Orthorhombic Ca2Hf2S3O3 from first principles

This crystal was built from CaTiO3 (I4/mcm) by replacing 50% of the O by S in an ordered pattern, then replacing Ti by Hf.

Our DFT code relaxed the cell in PBEsol, with our DFT code's soft PAW datasets, plane waves to 420 eV, Gaussian smearing of 0.1 eV. That geometry also served for G0W0@r2SCAN (VASP). A copy was also relaxed with the machine-learned potential PET-OMat-S.

Computing times, on virtual CPUs of a shared Intel Xeon server
Method | k-points | One run
PBEsol (our DFT code) | 7×7×7 | 1.7 min on 1 CPU
r2SCAN (our DFT code) | 7×7×7 | 98 s on 2 CPUs
PBE0 (our DFT code) | 4×4×4 | 4.8 min on 2 CPUs
HSE06 (VASP) | 3×3×3 | not given
G0W0@r2SCAN (VASP) | 3×3×3 | not given
evGW0@r2SCAN (VASP) | 3×3×3 | not given
PET-OMat-S | n/a | under 1 s on 1 CPU
One run is the wall time to compute the 10-atom cell from scratch, at fixed geometry with those k-points, plus any analysis of its bands, orbitals and charges, which differs between methods. Semilocal runs correct the energies, forces and stresses of HSE06 (VASP) for a coarse k-mesh, and a single run's time leaves them out.

A machine-learned potential finds that this structure, once disturbed, distorts and gains at least 41 meV per atom. The G0W0@r2SCAN gap is rough, as its basis and k-mesh aren't fully converged. The formation energy's elemental references include the S8 molecule.

The crystal is orthorhombic (Fmm2). Its primitive cell in extended XYZ format, in Å:
10
Lattice="0 5.0645 -4.3546 0 5.0645 4.3546 3.9386 -5.0645 0" pbc="T T T"
S 0.767 5.064 -2.177
S 3.801 2.532 0
S 3.801 -2.532 0
O 1.956 0 -0.62
O 1.956 5.064 0.62
O 3.806 0 2.177
Ca 1.929 3.291 2.177
Ca 1.929 1.773 -2.177
Hf 3.813 0 0.169
Hf 3.813 0 4.186

At 0 K, PET-OMat-S finds it unstable, with imaginary vibration at the zone centre (down to 91i cm⁻¹).

Property | Method and value
Band gap (eV) | PBEsol gives 1.56, G0W0@r2SCAN gives 3.21
Formation energy (eV/atom) | PBEsol gives −2.558
Volume per atom (Å³) | PBEsol gives 17.37, PET-OMat-S gives 17.89
Harmonic-mean electron mass (m_e) | PBEsol gives 0.428

In PBEsol the gap is nearly direct; the valence edge is mainly S p; the conduction edge is mainly Hf d. The self-consistent evGW0@r2SCAN in the program VASP gives a band gap of 3.35 eV.